Relaxed structures: CaAs2O6

In CaAs2O6, one As atom in 6 was replaced by Si, Ge or Sn. All runs used one cell of 27 atoms, in which the atoms and the lattice relaxed.

Si substituting for As in CaAs2O6 (P-31m), 1 in 6, spin-polarized, relaxed in r2SCAN (VASP):
{"group": "R32", "cell": {"a": 8.358, "c": 15.279}, "sites": [["As", "6c", 0, 0, 0.1677], ["As", "9e", 0, 0.3285, 0.5], ["Ca", "9d", 0, 0.671, 0], ["O", "18f", 0.0794, 0.2071, 0.9], ["O", "18f", 0.0836, 0.2093, 0.2353], ["O", "18f", 0.0852, 0.2037, 0.5651], ["Si", "3b", 0, 0, 0.5]]}

Si substituting for As in CaAs2O6 (P-31m), 1 in 6, spin-polarized, relaxed in PBE (VASP):
{"group": "R32", "cell": {"a": 8.475, "c": 15.422}, "sites": [["As", "6c", 0, 0, 0.1676], ["As", "9e", 0, 0.3277, 0.5], ["Ca", "9d", 0, 0.671, 0], ["O", "18f", 0.079, 0.2072, 0.9007], ["O", "18f", 0.0839, 0.2094, 0.2359], ["O", "18f", 0.0851, 0.2027, 0.5655], ["Si", "3b", 0, 0, 0.5]]}

Ge substituting for As in CaAs2O6 (P-31m), 1 in 6, spin-polarized, relaxed in r2SCAN (VASP):
{"group": "R32", "cell": {"a": 8.437, "c": 15.26}, "sites": [["As", "6c", 0, 0, 0.167], ["As", "9e", 0, 0.334, 0.5], ["Ca", "9d", 0, 0.6672, 0], ["Ge", "3b", 0, 0, 0.5], ["O", "18f", 0.0797, 0.2066, 0.2352], ["O", "18f", 0.0843, 0.2148, 0.5681], ["O", "18f", 0.0853, 0.2076, 0.8995]]}

Ge substituting for As in CaAs2O6 (P-31m), 1 in 6, spin-polarized, relaxed in PBE (VASP):
{"group": "R32", "cell": {"a": 8.558, "c": 15.414}, "sites": [["As", "6c", 0, 0, 0.1672], ["As", "9e", 0, 0.3332, 0.5], ["Ca", "9d", 0, 0.6677, 0], ["Ge", "3b", 0, 0, 0.5], ["O", "18f", 0.0802, 0.2068, 0.2358], ["O", "18f", 0.0844, 0.2144, 0.5686], ["O", "18f", 0.0849, 0.2076, 0.9001]]}

Sn substituting for As in CaAs2O6 (P-31m), 1 in 6, spin-polarized, relaxed in r2SCAN (VASP):
{"group": "R32", "cell": {"a": 8.57, "c": 15.205}, "sites": [["As", "6c", 0, 0, 0.1683], ["As", "9e", 0, 0.3424, 0.5], ["Ca", "9d", 0, 0.6616, 0], ["O", "18f", 0.0731, 0.2022, 0.2353], ["O", "18f", 0.0829, 0.231, 0.5716], ["O", "18f", 0.0939, 0.2076, 0.8985], ["Sn", "3b", 0, 0, 0.5]]}

Sn substituting for As in CaAs2O6 (P-31m), 1 in 6, spin-polarized, relaxed in PBE (VASP):
{"group": "R32", "cell": {"a": 8.691, "c": 15.367}, "sites": [["As", "6c", 0, 0, 0.3313], ["As", "9d", 0, 0.3411, 0], ["Ca", "9e", 0, 0.6638, 0.5], ["O", "18f", 0.0739, 0.2027, 0.7362], ["O", "18f", 0.0833, 0.2304, 0.0719], ["O", "18f", 0.0934, 0.2075, 0.3988], ["Sn", "3a", 0, 0, 0]]}
